Relaxed structures: YScAl2N4

In YScAl2N4, every Y atom was replaced by Ga or In. Each began in the structure of YScAl2N4, and the atoms and the lattice relaxed within its symmetry.

GaScAl2N4 (I-4m2), relaxed in PBEsol (Quantum ESPRESSO):
{"group": "I-4m2", "cell": {"a": 4.257, "c": 8.302}, "sites": [["Al", "2b", 0, 0, 0.5], ["Al", "2c", 0, 0.5, 0.25], ["Ga", "2d", 0, 0.5, 0.75], ["N", "4e", 0, 0, 0.2631], ["N", "4f", 0, 0.5, 0.0075], ["Sc", "2a", 0, 0, 0]]}

GaScAl2N4 (I-4m2), relaxed in r2SCAN (VASP):
{"group": "I-4m2", "cell": {"a": 4.266, "c": 8.306}, "sites": [["Al", "2b", 0, 0, 0.5], ["Al", "2c", 0, 0.5, 0.25], ["Ga", "2d", 0, 0.5, 0.75], ["N", "4e", 0, 0, 0.2641], ["N", "4f", 0, 0.5, 0.008], ["Sc", "2a", 0, 0, 0]]}

InScAl2N4 (I-4m2), unstable to distortion according to a learned potential, relaxed in HSE06 (VASP):
{"group": "I-4m2", "cell": {"a": 4.392, "c": 8.47}, "sites": [["Al", "2b", 0, 0, 0.5], ["Al", "2c", 0, 0.5, 0.25], ["In", "2d", 0, 0.5, 0.75], ["N", "4e", 0, 0, 0.2653], ["N", "4f", 0, 0.5, 0.0196], ["Sc", "2a", 0, 0, 0]]}

InScAl2N4 (I-4m2), unstable to distortion according to a learned potential, relaxed in PBEsol (Quantum ESPRESSO):
{"group": "I-4m2", "cell": {"a": 4.385, "c": 8.494}, "sites": [["Al", "2b", 0, 0, 0.5], ["Al", "2c", 0, 0.5, 0.25], ["In", "2d", 0, 0.5, 0.75], ["N", "4e", 0, 0, 0.2646], ["N", "4f", 0, 0.5, 0.0193], ["Sc", "2a", 0, 0, 0]]}

InScAl2N4 (I-4m2), held on the lattice of YScAl2N4, relaxed in HSE06 (VASP):
{"group": "I-4m2", "cell": {"a": 4.545, "c": 8.426}, "sites": [["Al", "2b", 0, 0, 0.5], ["Al", "2c", 0, 0.5, 0.25], ["In", "2d", 0, 0.5, 0.75], ["N", "4e", 0, 0, 0.2655], ["N", "4f", 0, 0.5, 0.0191], ["Sc", "2a", 0, 0, 0]]}

InScAl2N4 (I-4m2), held on the lattice of YScAl2N4, relaxed in PBEsol (Quantum ESPRESSO):
{"group": "I-4m2", "cell": {"a": 4.537, "c": 8.436}, "sites": [["Al", "2b", 0, 0, 0.5], ["Al", "2c", 0, 0.5, 0.25], ["In", "2d", 0, 0.5, 0.75], ["N", "4e", 0, 0, 0.2647], ["N", "4f", 0, 0.5, 0.0187], ["Sc", "2a", 0, 0, 0]]}

InScAl2N4 (I-4m2), held on the lattice of YScAl2N4, relaxed in r2SCAN (VASP):
{"group": "I-4m2", "cell": {"a": 4.559, "c": 8.451}, "sites": [["Al", "2b", 0, 0, 0.5], ["Al", "2c", 0, 0.5, 0.25], ["In", "2d", 0, 0.5, 0.75], ["N", "4e", 0, 0, 0.266], ["N", "4f", 0, 0.5, 0.0196], ["Sc", "2a", 0, 0, 0]]}
